Relaxed structures: RbBi2

In RbBi2, every Rb atom was replaced by Na, K or Cs. Each began in the structure of RbBi2, and the atoms and the lattice relaxed within its symmetry.

RbBi2 (Fd-3m), relaxed in r2SCAN+rVV10 (VASP):
{"group": "Fd-3m", "origin": 2, "cell": {"a": 9.585}, "sites": [["Bi", "16c", 0, 0, 0], ["Rb", "8b", 0.125, 0.125, 0.625]]}

NaBi2 (Fd-3m), relaxed in r2SCAN+rVV10 (VASP):
{"group": "Fd-3m", "origin": 2, "cell": {"a": 9.341}, "sites": [["Bi", "16c", 0, 0, 0], ["Na", "8b", 0.125, 0.125, 0.625]]}

KBi2 (Fd-3m), relaxed in r2SCAN+rVV10 (VASP):
{"group": "Fd-3m", "origin": 2, "cell": {"a": 9.49}, "sites": [["Bi", "16c", 0, 0, 0], ["K", "8b", 0.125, 0.125, 0.625]]}

KBi2 (Fd-3m), relaxed in LDA (SIESTA):
{"group": "Fd-3m", "origin": 2, "cell": {"a": 9.378}, "sites": [["Bi", "16c", 0, 0, 0], ["K", "8b", 0.125, 0.125, 0.625]]}

CsBi2 (Fd-3m), relaxed in r2SCAN+rVV10 (VASP):
{"group": "Fd-3m", "origin": 2, "cell": {"a": 9.717}, "sites": [["Bi", "16c", 0, 0, 0], ["Cs", "8b", 0.125, 0.125, 0.625]]}

CsBi2 (Fd-3m), held on the lattice of RbBi2, relaxed in r2SCAN (our DFT code):
{"group": "Fd-3m", "origin": 2, "cell": {"a": 9.643}, "sites": [["Bi", "16c", 0, 0, 0], ["Cs", "8b", 0.125, 0.125, 0.625]]}

CsBi2 (Fd-3m), held on the lattice of RbBi2, relaxed in PBEsol (our DFT code):
{"group": "Fd-3m", "origin": 2, "cell": {"a": 9.533}, "sites": [["Bi", "16c", 0, 0, 0], ["Cs", "8b", 0.125, 0.125, 0.625]]}

CsBi2 (Fd-3m), held on the lattice of RbBi2, relaxed in r2SCAN+rVV10 (VASP):
{"group": "Fd-3m", "origin": 2, "cell": {"a": 9.585}, "sites": [["Bi", "16c", 0, 0, 0], ["Cs", "8b", 0.125, 0.125, 0.625]]}

CsBi2 (Fd-3m), held on the lattice of RbBi2, relaxed in LDA (SIESTA):
{"group": "Fd-3m", "origin": 2, "cell": {"a": 9.461}, "sites": [["Bi", "16c", 0, 0, 0], ["Cs", "8b", 0.125, 0.125, 0.625]]}
